Relaxed structures: Y2Pt5Si2

In Y2Pt5Si2, one Y atom in 8 (12-fold site) was replaced by Ca or Ti. All runs used one cell of 36 atoms, in which the atoms and the lattice relaxed.

Ca substituting for Y (12-fold site) in Y2Pt5Si2 (P4/mmm), 1 in 8, relaxed in r2SCAN:
{"group": "I4/mmm", "cell": {"a": 8.287, "c": 17.936}, "sites": [["Ca", "2a", 0, 0, 0], ["Pt", "8h", 0.249, 0.249, 0.5], ["Pt", "16n", 0, 0.2499, 0.3826], ["Pt", "16n", 0, 0.2504, 0.1176], ["Si", "16m", 0.2498, 0.2498, 0.1845], ["Y", "2b", 0, 0, 0.5], ["Y", "4c", 0, 0.5, 0], ["Y", "4d", 0, 0.5, 0.25], ["Y", "4e", 0, 0, 0.2497]]}

Ca substituting for Y (12-fold site) in Y2Pt5Si2 (P4/mmm), 1 in 8, relaxed in PBEsol:
{"group": "I4/mmm", "cell": {"a": 8.203, "c": 17.917}, "sites": [["Ca", "2a", 0, 0, 0], ["Pt", "8h", 0.2492, 0.2492, 0.5], ["Pt", "16n", 0, 0.2499, 0.3835], ["Pt", "16n", 0, 0.2503, 0.1166], ["Si", "16m", 0.2498, 0.2498, 0.1851], ["Y", "2b", 0, 0, 0.5], ["Y", "4c", 0, 0.5, 0], ["Y", "4d", 0, 0.5, 0.25], ["Y", "4e", 0, 0, 0.2497]]}

Ti substituting for Y (12-fold site) in Y2Pt5Si2 (P4/mmm), 1 in 8, relaxed in r2SCAN:
{"group": "I4/mmm", "cell": {"a": 8.241, "c": 17.884}, "sites": [["Pt", "8h", 0.2423, 0.2423, 0], ["Pt", "16n", 0, 0.2422, 0.1138], ["Pt", "16n", 0, 0.2519, 0.3833], ["Si", "16m", 0.2492, 0.2492, 0.1846], ["Ti", "2a", 0, 0, 0], ["Y", "2b", 0, 0, 0.5], ["Y", "4c", 0, 0.5, 0], ["Y", "4d", 0, 0.5, 0.25], ["Y", "4e", 0, 0, 0.2503]]}

Ti substituting for Y (12-fold site) in Y2Pt5Si2 (P4/mmm), 1 in 8, relaxed in PBEsol:
{"group": "I4/mmm", "cell": {"a": 8.161, "c": 17.877}, "sites": [["Pt", "8h", 0.2428, 0.2428, 0], ["Pt", "16n", 0, 0.2427, 0.1131], ["Pt", "16n", 0, 0.2518, 0.3842], ["Si", "16m", 0.2492, 0.2492, 0.1851], ["Ti", "2a", 0, 0, 0], ["Y", "2b", 0, 0, 0.5], ["Y", "4c", 0, 0.5, 0], ["Y", "4d", 0, 0.5, 0.25], ["Y", "4e", 0, 0, 0.2502]]}
